Relaxed structures from a DFT study of InP (F-43m) with Mg on 3.7% of the In sites (7.3×10²⁰ cm⁻³); periodic array of neutral dopants, at the undoped r2SCAN+rVV10 lattice

They can include metastable forms, forms that only their symmetry keeps from distorting, and reference structures, such as a clean host or a free molecule. Many lattices were held, and may come from another functional.

A doped cell (In26MgP27), relaxed in r2SCAN on the undoped crystal's lattice:
{"group": "F-43m", "cell": {"a": 17.657}, "sites": [["In", "16e", 0.1665, 0.1665, 0.3335], ["In", "16e", 0.1669, 0.1669, 0.6669], ["In", "24f", 0, 0, 0.3328], ["In", "48h", 0.0015, 0.1657, 0.8343], ["Mg", "4a", 0, 0, 0], ["P", "4c", 0.25, 0.25, 0.25], ["P", "16e", 0.0822, 0.0822, 0.9178], ["P", "16e", 0.0833, 0.0833, 0.5833], ["P", "24g", 0.0831, 0.25, 0.75], ["P", "48h", 0.0834, 0.0834, 0.2496]]}
